Relaxed structures: LiNbCoAl

In LiNbCoAl, a fraction x of the Nb atoms was replaced by V. Every composition used one cell of 12 atoms with 3 of these sites, and the atoms and the lattice relaxed.

LiNbCoAl (F-43m), relaxed in optPBE-vdW (VASP):
{"group": "F-43m", "cell": {"a": 5.964}, "sites": [["Al", "4c", 0.25, 0.25, 0.25], ["Co", "4a", 0, 0, 0], ["Li", "4b", 0, 0, 0.5], ["Nb", "4d", 0.25, 0.25, 0.75]]}

LiNbCoAl (F-43m), relaxed in LDA (VASP):
{"group": "F-43m", "cell": {"a": 5.844}, "sites": [["Al", "4c", 0.25, 0.25, 0.25], ["Co", "4a", 0, 0, 0], ["Li", "4b", 0, 0, 0.5], ["Nb", "4d", 0.25, 0.25, 0.75]]}

LiNbCoAl (F-43m), relaxed in revPBE0 (our DFT code):
{"group": "F-43m", "cell": {"a": 5.908}, "sites": [["Al", "4c", 0.25, 0.25, 0.25], ["Co", "4a", 0, 0, 0], ["Li", "4b", 0, 0, 0.5], ["Nb", "4d", 0.25, 0.25, 0.75]]}

Li3Nb2VCo3Al3 (Imm2), relaxed in PBEsol (our DFT code):
{"group": "Imm2", "cell": {"a": 4.126, "b": 12.378, "c": 5.841}, "sites": [["Al", "2b", 0, 0.5, 0.2504], ["Al", "4d", 0, 0.1662, 0.25], ["Co", "2a", 0, 0, 0.4929], ["Co", "4d", 0, 0.3362, 0.5043], ["Li", "2a", 0, 0, 0.0119], ["Li", "4d", 0, 0.338, 0.9934], ["Nb", "4d", 0, 0.1664, 0.7505], ["V", "2b", 0, 0.5, 0.7483]]}

Li3Nb2VCo3Al3 (Imm2), relaxed in r2SCAN (our DFT code):
{"group": "Imm2", "cell": {"a": 4.142, "b": 12.424, "c": 5.863}, "sites": [["Al", "2b", 0, 0.5, 0.2504], ["Al", "4d", 0, 0.166, 0.2501], ["Co", "2a", 0, 0, 0.4925], ["Co", "4d", 0, 0.3365, 0.5046], ["Li", "2a", 0, 0, 0.0117], ["Li", "4d", 0, 0.338, 0.9934], ["Nb", "4d", 0, 0.1664, 0.7506], ["V", "2b", 0, 0.5, 0.748]]}

Li3Nb2VCo3Al3 (Imm2), relaxed in optPBE-vdW (VASP):
{"group": "Imm2", "cell": {"a": 4.176, "b": 12.525, "c": 5.911}, "sites": [["Al", "2b", 0, 0.5, 0.2506], ["Al", "4d", 0, 0.1665, 0.25], ["Co", "2a", 0, 0, 0.4926], ["Co", "4d", 0, 0.3364, 0.5045], ["Li", "2a", 0, 0, 0.0125], ["Li", "4d", 0, 0.3381, 0.9931], ["Nb", "4d", 0, 0.1663, 0.7506], ["V", "2b", 0, 0.5, 0.7481]]}

Li3Nb2VCo3Al3 (Imm2), relaxed in LDA (VASP):
{"group": "Imm2", "cell": {"a": 4.089, "b": 12.267, "c": 5.789}, "sites": [["Al", "2b", 0, 0.5, 0.2504], ["Al", "4d", 0, 0.166, 0.2501], ["Co", "2a", 0, 0, 0.4925], ["Co", "4d", 0, 0.3364, 0.5046], ["Li", "2a", 0, 0, 0.012], ["Li", "4d", 0, 0.3381, 0.9933], ["Nb", "4d", 0, 0.1664, 0.7505], ["V", "2b", 0, 0.5, 0.7483]]}

Li3Nb2VCo3Al3 (Imm2), relaxed in revPBE0 (our DFT code):
{"group": "Imm2", "cell": {"a": 4.136, "b": 12.395, "c": 5.851}, "sites": [["Al", "2b", 0, 0.5, 0.2501], ["Al", "4d", 0, 0.1662, 0.2504], ["Co", "2a", 0, 0, 0.4919], ["Co", "4d", 0, 0.3369, 0.5053], ["Li", "2a", 0, 0, 0.0125], ["Li", "4d", 0, 0.3382, 0.993], ["Nb", "4d", 0, 0.1663, 0.7507], ["V", "2b", 0, 0.5, 0.7468]]}

Li3NbV2Co3Al3 (Imm2), relaxed in PBEsol (our DFT code):
{"group": "Imm2", "cell": {"a": 4.082, "b": 12.244, "c": 5.78}, "sites": [["Al", "2b", 0, 0.5, 0.7501], ["Al", "4d", 0, 0.1673, 0.7498], ["Co", "2a", 0, 0, 0.4923], ["Co", "4d", 0, 0.3309, 0.5033], ["Li", "2a", 0, 0, 0.0118], ["Li", "4d", 0, 0.3298, 0.9946], ["Nb", "2b", 0, 0.5, 0.2495], ["V", "4d", 0, 0.167, 0.2505]]}

Li3NbV2Co3Al3 (Imm2), relaxed in r2SCAN (our DFT code):
{"group": "Imm2", "cell": {"a": 4.096, "b": 12.286, "c": 5.799}, "sites": [["Al", "2b", 0, 0.5, 0.25], ["Al", "4d", 0, 0.1674, 0.2501], ["Co", "2a", 0, 0, 0.5082], ["Co", "4d", 0, 0.3307, 0.4966], ["Li", "2a", 0, 0, 0.9884], ["Li", "4d", 0, 0.3298, 0.0053], ["Nb", "2b", 0, 0.5, 0.7506], ["V", "4d", 0, 0.167, 0.7494]]}

LiVCoAl (F-43m), relaxed in PBEsol (our DFT code):
{"group": "F-43m", "cell": {"a": 5.706}, "sites": [["Al", "4c", 0.25, 0.25, 0.25], ["Co", "4a", 0, 0, 0], ["Li", "4b", 0, 0, 0.5], ["V", "4d", 0.25, 0.25, 0.75]]}

LiVCoAl (F-43m), relaxed in r2SCAN (our DFT code):
{"group": "F-43m", "cell": {"a": 5.724}, "sites": [["Al", "4c", 0.25, 0.25, 0.25], ["Co", "4a", 0, 0, 0], ["Li", "4b", 0, 0, 0.5], ["V", "4d", 0.25, 0.25, 0.75]]}

LiVCoAl (started in F-43m), relaxed in revPBE0 (our DFT code):
{"group": "Imm2", "cell": {"a": 4.039, "b": 4.04, "c": 5.713}, "sites": [["Al", "2b", 0, 0.5, 0.25], ["Co", "2a", 0, 0, 0.4999], ["Li", "2a", 0, 0, 0], ["V", "2b", 0, 0.5, 0.7501]]}
